Computed properties of C13H10N4Se5 (C2)

This crystal was modelled from C13H10N4O5 (C2) by replacing O by Se.

Method
r2SCAN+D3(BJ): meta-GGA DFT, gave the structure
HSE06+D3(BJ): hybrid DFT, at the r2SCAN+D3(BJ) geometry

Computing times, on virtual CPUs of a shared AMD EPYC server
Method | k-points | One run
r2SCAN+D3(BJ) | 4×3×4 | 2.2 min on 1 CPU
r2SCAN+D3(BJ)-ATM | 4×3×4 | 1.9 min on 1 CPU
RS-DDH | 2×2×2 | 54 s on 2 CPUs
HSE06+D3(BJ) | 3×3×3 | 82 s on 4 CPUs
One run is the wall time to compute the 32-atom cell from scratch, at fixed geometry with those k-points, plus any analysis of its bands, orbitals and charges, which differs between methods. One run of RS-DDH leaves out the run for its permittivity. Semilocal runs correct the energies, forces and stresses of HSE06+D3(BJ) for a coarse k-mesh, and a single run's time leaves them out.

An atom moved by 0.8 Å as the cell relaxed, so its bonds may not be those that it was built with. The cell's proportions changed by 42% as it relaxed. The formation energy's elemental references include diamond-cubic C. The HSE06+D3(BJ) k-mesh is coarse, which can put its gap about 0.05 eV off.

Structure
The crystal is monoclinic, C2 (No. 5), with a = 18.647 Å, b = 5.962 Å, c = 7.511 Å, β = 107.0°. Its sites are H 4c (0.0309, 0.310, 0.358), 4c (0.2770, 0.633, 0.189), 4c (0.2499, 0.323, 0.376), 4c (0.1714, 0.762, 0.300), 4c (0.0598, 0.813, 0.095); C 4c (0.0971, 0.035, 0.310), 4c (0.0803, 0.210, 0.414), 4c (0.1269, 0.252, 0.595), 4c (0.1879, 0.106, 0.670), 4c (0.2970, 0.433, 0.436), 4c (0.3411, 0.397, 0.617), 2a (0, 0.089, 0); N 4c (0.0502, 0.973, 0.131), 4c (0.1170, 0.434, 0.701); Se 2a (0, 0.403, 0), 4c (0.4578, 0.170, 0.357), 4c (0.3594, 0.917, 0.040).

Properties
Property | r2SCAN+D3(BJ) | HSE06+D3(BJ)
Band gap (eV) | 0.86 | 1.35
Formation energy (eV/atom) | 0.132 | n/a
Volume per atom (Å³) | 12.47 | n/a

In r2SCAN+D3(BJ) the gap is indirect; the valence edge is mainly Se p, N p and C p; the conduction edge is mainly C p and Se p. The hybrid RS-DDH in a DFT program disagrees on the band gap, giving 1.71 eV. The machine-learned potential SevenNet-l3i5+D3(BJ) has no result, as it relaxes the crystal to another structure.

Stability
In r2SCAN+D3(BJ) it is unstable against its elements.